Triclinic AuN2Se from first principles

AuN2Se was modelled from AuN2Te (P-1) by replacing Te by Se.

r2SCAN+D3(BJ): meta-GGA DFT (VASP), gave the structure
G0W0@HSE06: many-body GW (VASP), at the r2SCAN+D3(BJ) geometry
rev-vdW-DF2: plane-wave DFT (VASP), relaxed for itself

Computing times, on virtual CPUs of a shared AMD EPYC server
Method | k-points | One run
r2SCAN+D3(BJ) (VASP) | 6×4×3 | 4.3 min on 1 CPU
rev-vdW-DF2 (VASP) | 6×4×3 | 2.5 min on 2 CPUs
r2SCAN+rVV10 (VASP) | 6×4×3 | 6.3 min on 1 CPU
OFR2 (VASP) | 6×4×3 | 6.2 min on 1 CPU
DD-r2SCANH (VASP) | 4×2×2 | 3.5 min on 4 CPUs
HSE06+D3(BJ) (VASP) | 4×3×2 | 3.1 min on 16 CPUs
G0W0@HSE06 (VASP) | 4×2×2 | 60 min on 16 CPUs
evGW0@r2SCAN (VASP) | 4×2×2 | 35 min on 16 CPUs
One run is the wall time to compute the 8-atom cell from scratch, at fixed geometry with those k-points, plus any analysis of its bands, orbitals and charges, which differs between methods. One run of DD-r2SCANH (VASP) leaves out the run for its permittivity. Semilocal runs correct the energies, forces and stresses of HSE06+D3(BJ) (VASP) for a coarse k-mesh, and a single run's time leaves them out.

The G0W0@HSE06 gap is rough, as its basis and k-mesh aren't fully converged.

The crystal is triclinic (P-1). Its primitive cell in fractional coordinates:
a, b, c = 3.656, 6.18, 8.15 Å; α, β, γ = 81.69°, 88.58°, 91.03°
N 0.8269 0.3247 0.4137
N 0.1731 0.6753 0.5863
N 0.0259 0.2081 0.3742
N 0.9741 0.7919 0.6258
Se 0.4853 0.796 0.1624
Se 0.5147 0.204 0.8376
Au 0 0 0
Au 0.5 0.5 0

Property | Method and value
Band gap (eV) | r2SCAN+D3(BJ) gives 1.38, G0W0@HSE06 gives 2.68, rev-vdW-DF2 gives 1.18
Formation energy (eV/atom) | r2SCAN+D3(BJ) gives −0.028, rev-vdW-DF2 gives −0.002
Volume per atom (Å³) | r2SCAN+D3(BJ) gives 22.76, rev-vdW-DF2 gives 23.84
Bulk modulus (GPa) | r2SCAN+D3(BJ) gives 11
Harmonic-mean electron mass (m_e) | rev-vdW-DF2 gives 0.827

In r2SCAN+D3(BJ) the gap is indirect; the valence edge is mainly Se p and Au d; the conduction edge is mainly Se p and Au d. The self-consistent evGW0@r2SCAN in the program VASP gives a band gap of 2.57 eV.

At 0 K, rev-vdW-DF2 finds almost no stiffness against one strain.